Trigonal CoNi3Sn4 from first principles

CoNi3Sn4 was modelled from CoNi3Si4 (R3; itself made from NiSi by substitution) by replacing Si by Sn.

Structure relaxed by PBEsol in a DFT program. Also run on that structure: r2SCAN.

Computing times, on virtual CPUs of a shared Intel Xeon (Granite Rapids) server
Method | k-points | One run
PBEsol | 9×9×9 | 3.8 min on 2 CPUs
r2SCAN | 9×9×9 | 5 min on 1 CPU
One run is the wall time to compute the 8-atom cell from scratch, at fixed geometry with those k-points, plus any analysis of its bands, orbitals and charges, which differs between methods.

The density of states is a broadened average over interpolated bands, and can be 20% or more from the value at the Fermi level itself. The properties listed below are for a state with no moment on Co or Ni.

The crystal is trigonal, R3 (No. 146, hexagonal axes), with a = 7.064 Å, c = 8.662 Å. Its sites are Sn 3a (0, 0, 0.657), 9b (0.0483, 0.2735, 0.114); Co 3a (0, 0, 0.354); Ni 9b (0.6373, 0.0728, 0.215).

Formation energy (eV/atom): PBEsol gives −0.068
Volume per atom (Å³): PBEsol gives 15.60
Density of states at E_F (states/eV per atom): PBEsol gives 0.56, r2SCAN gives 0.47

It has no band gap in PBEsol, and the states at the Fermi level are mainly Ni d and Co d. The machine-learned potential MACE-MPA-0 has no result, as it relaxes the crystal to another structure.